Relaxed structures: CoNi3Se2S2

In CoNi3Se2S2, every Co atom was replaced by Cr or Mn. Each began in the structure of CoNi3Se2S2, and the atoms and the lattice relaxed within its symmetry.

CoNi3Se2S2 (Cmm2), spin-polarized, relaxed in PBEsol (our DFT code):
{"group": "Cmm2", "cell": {"a": 7.132, "b": 7.346, "c": 5.107}, "sites": [["Co", "2b", 0, 0.5, 0.5008], ["Ni", "2b", 0, 0.5, 0.0066], ["Ni", "4c", 0.25, 0.25, 0.4866], ["S", "4e", 0, 0.2604, 0.2509], ["Se", "4d", 0.2305, 0, 0.7588]]}

CoNi3Se2S2 (Cmm2), spin-polarized, relaxed in r2SCAN (VASP):
{"group": "Cmm2", "cell": {"a": 7.259, "b": 7.426, "c": 5.188}, "sites": [["Co", "2b", 0, 0.5, 0.5012], ["Ni", "2b", 0, 0.5, 0.009], ["Ni", "4c", 0.25, 0.25, 0.4849], ["S", "4e", 0, 0.2618, 0.2547], ["Se", "4d", 0.2367, 0, 0.7552]]}

CrNi3Se2S2 (Cmm2), relaxed in r2SCAN (VASP):
{"group": "Cmm2", "cell": {"a": 7.432, "b": 7.471, "c": 5.265}, "sites": [["Cr", "2b", 0, 0.5, 0.4954], ["Ni", "2b", 0, 0.5, 0.9909], ["Ni", "4c", 0.25, 0.25, 0.5206], ["S", "4d", 0.234, 0.5, 0.7358], ["Se", "4e", 0, 0.2471, 0.2504]]}

CrNi3Se2S2 (Cmm2), relaxed in HISS (our DFT code):
{"group": "Cmm2", "cell": {"a": 7.269, "b": 7.526, "c": 5.279}, "sites": [["Cr", "2b", 0, 0.5, 0.4921], ["Ni", "2b", 0, 0.5, 0.9935], ["Ni", "4c", 0.25, 0.25, 0.5252], ["S", "4d", 0.2299, 0.5, 0.7285], ["Se", "4e", 0, 0.2534, 0.2535]]}

MnNi3Se2S2 (Cmm2), relaxed in r2SCAN (VASP):
{"group": "Cmm2", "cell": {"a": 7.293, "b": 7.458, "c": 5.21}, "sites": [["Mn", "2b", 0, 0.5, 0.4991], ["Ni", "2b", 0, 0.5, 0.0089], ["Ni", "4c", 0.25, 0.25, 0.4854], ["S", "4e", 0, 0.2667, 0.2606], ["Se", "4d", 0.2433, 0, 0.75]]}

MnNi3Se2S2 (Cmm2), held on the lattice of CoNi3Se2S2, relaxed in PBEsol (our DFT code):
{"group": "Cmm2", "cell": {"a": 7.132, "b": 7.346, "c": 5.107}, "sites": [["Mn", "2b", 0, 0.5, 0.4995], ["Ni", "2b", 0, 0.5, 0.0069], ["Ni", "4c", 0.25, 0.25, 0.4867], ["S", "4e", 0, 0.2637, 0.2554], ["Se", "4d", 0.2366, 0, 0.7547]]}

MnNi3Se2S2 (Cmm2), held on the lattice of CoNi3Se2S2, relaxed in r2SCAN (VASP):
{"group": "Cmm2", "cell": {"a": 7.257, "b": 7.427, "c": 5.188}, "sites": [["Mn", "2b", 0, 0.5, 0.4991], ["Ni", "2b", 0, 0.5, 0.0083], ["Ni", "4c", 0.25, 0.25, 0.4858], ["S", "4e", 0, 0.2659, 0.2595], ["Se", "4d", 0.242, 0, 0.7511]]}
